Relaxed structures: AuCuGe2

Biaxial strain was applied to AuCuGe2 in the (10-10) plane. Positive strain is tensile. The atoms and the rest of the lattice relaxed, so that the only stress is the imposed one.

AuCuGe2 (P-3m1), relaxed in PBE (VASP):
{"group": "P-3m1", "cell": {"a": 3.966, "c": 5.267}, "sites": [["Au", "1b", 0, 0, 0.5], ["Cu", "1a", 0, 0, 0], ["Ge", "2d", "1/3", "2/3", 0.2177]]}

AuCuGe2 (P-3m1), -1% biaxial strain in the (10-10) plane, relaxed in PBE (VASP):
{"group": "C2/m", "cell": {"a": 6.963, "b": 3.926, "c": 5.214, "beta": 90.21}, "sites": [["Au", "2c", 0, 0, 0.5], ["Cu", "2a", 0, 0, 0], ["Ge", "4i", 0.1707, 0.5, 0.2172]]}

AuCuGe2 (P-3m1), +1% biaxial strain in the (10-10) plane, relaxed in PBE (VASP):
{"group": "C2/m", "cell": {"a": 6.785, "b": 4.006, "c": 5.319, "beta": 90.12}, "sites": [["Au", "2c", 0, 0, 0.5], ["Cu", "2a", 0, 0, 0], ["Ge", "4i", 0.163, 0.5, 0.7822]]}

AuCuGe2 (P-3m1), +2% biaxial strain in the (10-10) plane, relaxed in PBE (VASP):
{"group": "C2/m", "cell": {"a": 6.707, "b": 4.045, "c": 5.372, "beta": 90.21}, "sites": [["Au", "2c", 0, 0, 0.5], ["Cu", "2a", 0, 0, 0], ["Ge", "4i", 0.1598, 0.5, 0.7818]]}

AuCuGe2 (P-3m1), +2% biaxial strain in the (10-10) plane, other dimensions held, relaxed in PBE (VASP):
{"group": "C2/m", "cell": {"a": 6.87, "b": 4.045, "c": 5.372, "beta": 90.0}, "sites": [["Au", "2c", 0, 0, 0.5], ["Cu", "2a", 0, 0, 0], ["Ge", "4i", 0.1636, 0.5, 0.2191]]}
